Monoclinic ScCr3W2 from first principles

ScCr3W2 was built from ScMo5 (C2/m) by replacing Mo by Cr, then replacing 40% of the Cr by W in an ordered pattern.

Method
Our DFT code relaxed the cell in r2SCAN, with our DFT code's soft PAW datasets, plane waves to 500 eV, Gaussian smearing of 0.1 eV. A copy was also relaxed with the hybrid HSE06 (our DFT code), PBEsol (our DFT code) and the machine-learned potential PET-OMat-S.

Computing times, on virtual CPUs of a shared AMD EPYC server
Method | k-points | One run
r2SCAN (our DFT code) | 14×14×7 | 3.4 min on 1 CPU
r2SCAN (VASP) | 14×14×7 | not given
PBEsol (our DFT code) | 14×14×7 | 2.6 min on 1 CPU
r2SCAN+rVV10 (our DFT code) | 14×14×7 | 2 min on 1 CPU
HSE06 (our DFT code) | 11×11×6 | 73 s on 8 CPUs
PET-OMat-S | n/a | under 1 s on 1 CPU
One run is the wall time to compute the 6-atom cell from scratch, at fixed geometry with those k-points, plus any analysis of its bands, orbitals and charges, which differs between methods.

The properties listed below are for a state with no moment on Cr. HSE06 tends to make a metal's bands too wide and its moments too large, so a GGA is often nearer to measurement. The density of states is a broadened average over interpolated bands, and can be 20% or more from the value at the Fermi level itself.

Properties
Formation energy (eV/atom): r2SCAN gives 0.393, HSE06 gives 0.798, PBEsol gives 0.234, PET-OMat-S gives 0.225
Volume per atom (Å³): r2SCAN gives 14.28, HSE06 gives 14.21, PBEsol gives 13.97, PET-OMat-S gives 14.48
Bulk modulus (GPa): PET-OMat-S gives 188
Density of states within 0.4 eV of E_F (states/eV per atom): r2SCAN gives 0.85, HSE06 gives 0.61, PBEsol gives 0.89

It has no band gap in r2SCAN. It has none in HSE06 either.

Stability
At 0 K, PET-OMat-S finds no imaginary vibration in a supercell of 48 atoms. In r2SCAN it is unstable against its elements.

Structure
The crystal is monoclinic (Cm). Its primitive cell in fractional coordinates:
a, b, c = 5.093, 5.093, 6.132 Å; α, β, γ = 107.87°, 107.87°, 34.66°
Sc 0.9916 0.9916 0.9969
Cr 0.997 0.997 0.4976
Cr 0.3291 0.3291 0.1794
Cr 0.3296 0.3296 0.6498
W 0.6745 0.6745 0.8273
W 0.6783 0.6783 0.349